Relaxed structures: Y3PtGa3

One point defect at a time was put into Y3PtGa3: Pt-on-Ga antisite (next to 1 Ga and 3 Pt); Ga vacancy (next to 1 Ga and 1 Pt); H interstitial. The perfect cell has 28 atoms. Its lattice was held, and the atoms relaxed.

A neutral Pt-on-Ga antisite (next to 1 Ga and 3 Pt) in Y3PtGa3 (P-1), 28-atom cell, relaxed in r2SCAN:
28
Lattice="5.3309 -2.1625 -0.0014 5.3309 6.4874 -0.0014 0.5468 2.1625 13.4021" pbc="T T T"
Ga 6.112 0.007 1.023
Y 3.842 2.168 1.011
Ga 6.129 4.319 1.014
Y 9.167 4.32 1.018
Ga 4.544 4.311 3.033
Y 1.426 0.023 3.121
Ga 4.5 0.014 3.052
Y 6.775 2.142 3.217
Y 9.184 4.288 5.12
Pt 6.039 -0.074 5.162
Y 3.877 2.195 5.182
Pt 6.079 4.405 5.158
Pt 7.292 2.159 6.14
Ga 6.994 6.495 6.215
Ga 4.214 -0.015 7.205
Ga 4.269 4.337 7.241
Y 1.98 2.258 8.218
Y 7.306 4.229 8.204
Pt 5.121 6.5 8.208
Pt 5.02 2.148 8.265
Y 4.432 4.335 10.292
Ga 6.68 6.482 10.307
Y 9.754 6.475 10.265
Ga 6.653 2.163 10.35
Y 2.022 2.155 12.394
Ga 5.074 2.168 12.394
Y 7.355 4.331 12.396
Ga 5.078 6.486 12.385

A neutral Pt-on-Ga antisite (next to 1 Ga and 3 Pt) in Y3PtGa3 (P-1), 28-atom cell, relaxed in PBEsol:
28
Lattice="5.2946 -2.1377 0.0031 5.2946 6.4128 0.0031 0.5543 2.1376 13.2654" pbc="T T T"
Ga 6.073 0.009 1.022
Y 3.795 2.141 0.992
Ga 6.092 4.266 1.014
Y 9.085 4.27 1.008
Ga 4.451 0.015 3.025
Ga 4.494 4.261 3.001
Y 1.414 0.021 3.093
Y 6.726 2.119 3.185
Pt 5.981 -0.063 5.117
Y 3.828 2.168 5.117
Y 9.099 4.24 5.064
Pt 6.018 4.342 5.108
Pt 7.227 2.134 6.093
Ga 6.947 6.42 6.163
Ga 4.182 -0.012 7.129
Ga 4.247 4.285 7.158
Y 2.002 2.227 8.15
Y 7.291 4.185 8.14
Pt 5.109 6.427 8.133
Pt 5.036 2.121 8.177
Y 4.416 4.281 10.187
Ga 6.665 6.409 10.211
Y 9.7 6.406 10.169
Ga 6.642 2.137 10.256
Y 2.041 2.131 12.28
Ga 5.051 2.142 12.269
Y 7.338 4.282 12.28
Ga 5.056 6.413 12.261

A neutral Ga vacancy (next to 1 Ga and 1 Pt) in Y3PtGa3 (P-1), 28-atom cell, relaxed in r2SCAN:
27
Lattice="5.3309 -2.1625 -0.0014 5.3309 6.4874 -0.0014 0.5468 2.1625 13.4021" pbc="T T T"
Ga 6.126 0.01 1.008
Y 3.837 2.167 1.035
Ga 6.107 4.315 1.009
Y 9.172 4.319 1.026
Y 1.432 0.001 3.114
Ga 4.542 0.009 3.063
Y 6.765 2.167 3.147
Ga 4.539 4.323 3.077
Y 3.871 2.166 5.126
Y 9.2 4.329 5.097
Pt 6.123 0 5.176
Pt 6.143 4.324 5.18
Ga 6.962 2.155 6.213
Ga 6.969 6.495 6.187
Ga 4.234 -0.011 7.197
Ga 4.228 4.346 7.205
Y 1.977 2.164 8.236
Pt 5.101 2.176 8.232
Y 7.349 4.324 8.225
Pt 5.061 6.487 8.236
Y 4.544 4.247 10.243
Y 4.43 0.064 10.259
Ga 6.67 6.476 10.325
Y 2.037 2.146 12.425
Ga 5.063 2.164 12.427
Y 7.372 4.346 12.429
Ga 5.052 6.467 12.368

A neutral Ga vacancy (next to 1 Ga and 1 Pt) in Y3PtGa3 (P-1), 28-atom cell, relaxed in PBEsol:
27
Lattice="5.2946 -2.1377 0.0031 5.2946 6.4128 0.0031 0.5543 2.1376 13.2654" pbc="T T T"
Ga 6.09 0.007 1.003
Y 3.797 2.145 1.016
Ga 6.078 4.268 0.998
Y 9.095 4.267 1.012
Ga 4.498 0.008 3.03
Ga 4.496 4.272 3.044
Y 1.424 -0.003 3.085
Y 6.72 2.145 3.117
Y 9.116 4.28 5.044
Pt 6.063 0 5.127
Y 3.821 2.139 5.063
Pt 6.081 4.275 5.134
Ga 6.922 2.129 6.166
Ga 6.934 6.421 6.15
Ga 4.207 -0.003 7.121
Ga 4.207 4.285 7.123
Pt 5.096 2.147 8.187
Y 1.991 2.151 8.186
Y 7.323 4.261 8.179
Pt 5.056 6.411 8.151
Y 4.508 4.223 10.149
Y 4.407 0.044 10.16
Ga 6.652 6.403 10.224
Ga 5.035 6.399 12.245
Y 2.052 2.135 12.28
Ga 5.046 2.139 12.285
Y 7.35 4.281 12.294

A neutral H interstitial in Y3PtGa3 (P-1), 28-atom cell, relaxed in r2SCAN:
29
Lattice="5.3309 -2.1625 -0.0014 5.3309 6.4874 -0.0014 0.5468 2.1625 13.4021" pbc="T T T"
H 2.711 -0.018 1.049
Ga 6.079 0.062 1.024
Y 3.778 2.059 1.027
Ga 6.011 4.265 1.014
Y 9.105 4.43 1.019
Y 1.481 -0.018 3.013
Y 6.755 2.177 3.128
Ga 4.511 4.325 3.067
Ga 4.607 -0.007 3.158
Y 3.856 2.173 5.128
Y 9.207 4.318 5.113
Pt 6.157 0.009 5.231
Pt 6.124 4.321 5.167
Ga 7.002 6.479 6.15
Ga 6.988 2.175 6.202
Ga 4.257 0 7.202
Ga 4.261 4.33 7.192
Pt 5.094 2.167 8.215
Pt 5.111 6.49 8.202
Y 2.035 2.157 8.283
Y 7.365 4.333 8.282
Ga 6.706 2.153 10.313
Y 4.446 4.325 10.253
Ga 6.667 6.502 10.345
Y 9.781 6.488 10.28
Ga 5.128 2.162 12.323
Y 7.334 4.331 12.389
Ga 5.038 6.485 12.392
Y 2.048 2.152 12.508

A neutral H interstitial in Y3PtGa3 (P-1), 28-atom cell, relaxed in PBEsol:
29
Lattice="5.2946 -2.1377 0.0031 5.2946 6.4128 0.0031 0.5543 2.1376 13.2654" pbc="T T T"
H 2.689 -0.012 1.041
Ga 6.039 0.055 1.02
Y 3.742 2.051 1.016
Ga 5.988 4.222 1.011
Y 9.031 4.364 1.013
Y 1.463 -0.014 2.996
Ga 4.469 4.275 3.036
Ga 4.55 -0.005 3.117
Y 6.712 2.148 3.105
Y 3.815 2.146 5.067
Pt 6.068 4.27 5.12
Y 9.128 4.269 5.058
Pt 6.094 0.01 5.178
Ga 6.967 6.404 6.106
Ga 6.955 2.15 6.157
Ga 4.223 0 7.121
Ga 4.229 4.279 7.111
Pt 5.089 2.141 8.137
Pt 5.106 6.415 8.123
Y 2.05 2.132 8.21
Y 7.345 4.283 8.216
Y 4.429 4.276 10.148
Ga 6.681 2.127 10.219
Ga 6.65 6.427 10.247
Y 9.723 6.412 10.177
Ga 5.092 2.136 12.208
Y 7.315 4.278 12.274
Ga 5.016 6.41 12.269
Y 2.054 2.13 12.373
